Computed properties of ZrTa2Nb2N5 (R3m)

The starting structure is that of NbN (Fm-3m), with 1/5 of the Nb replaced by Zr and 2/5 of the Nb replaced by Ta in one ordered arrangement.

We optimised the atoms and lattice with plane-wave PBE, keeping the symmetry. For comparison we relaxed it with the machine-learned potential PET-OMat-S and r2SCAN.

Computing times, on virtual CPUs of a shared Intel Xeon (Granite Rapids) server
Method | k-points | One run
PBE | 11×11×11 | 3 min on 1 CPU
r2SCAN | 11×11×11 | 95 s on 2 CPUs
PET-OMat-S | n/a | under 1 s on 1 CPU
One run is the wall time to compute the 10-atom cell from scratch, at fixed geometry with those k-points, plus any analysis of its bands, orbitals and charges, which differs between methods.

A machine-learned potential finds that this structure, once disturbed, distorts and gains at least 56 meV per atom. The density of states is a broadened average over interpolated bands, and can be 20% or more from the value at the Fermi level itself. The k-mesh alone can make changes of about 3% in the density of states, so its trend here is hardly resolved.

data_ZrTa2Nb2N5
_symmetry_space_group_name_H-M 'R3m'
_symmetry_Int_Tables_number 160
_cell_length_a 3.155
_cell_length_b 3.155
_cell_length_c 38.392
_cell_angle_alpha 90
_cell_angle_beta 90
_cell_angle_gamma 120
loop_
_atom_site_label
_atom_site_fract_x
_atom_site_fract_y
_atom_site_fract_z
N1 0 0 0.9987
N2 0 0 0.6015
N3 0 0 0.2028
N4 0 0 0.7982
N5 0 0 0.3985
Zr1 0 0 0.4999
Nb1 0 0 0.0989
Nb2 0 0 0.6995
Ta1 0 0 0.3007
Ta2 0 0 0.9015

Property | Method and value
Formation energy (eV/atom) | PBE gives −1.069, PET-OMat-S gives −1.096, r2SCAN gives −1.225
Volume per atom (Å³) | PBE gives 11.03, PET-OMat-S gives 11.17, r2SCAN gives 10.93
Bulk modulus (GPa) | PET-OMat-S gives 279
Density of states at E_F (states/eV per atom) | PBE gives 0.46, r2SCAN gives 0.44

It has no band gap in PBE, and the states at the Fermi level are mainly Nb d and Ta d. With 15×15×15 k-points in place of 11×11×11, PBE gives a density of states at E_F of 0.41 states/eV per atom.

At 0 K, PET-OMat-S finds it unstable, with imaginary vibration in a supercell of 40 atoms (down to 250i cm⁻¹).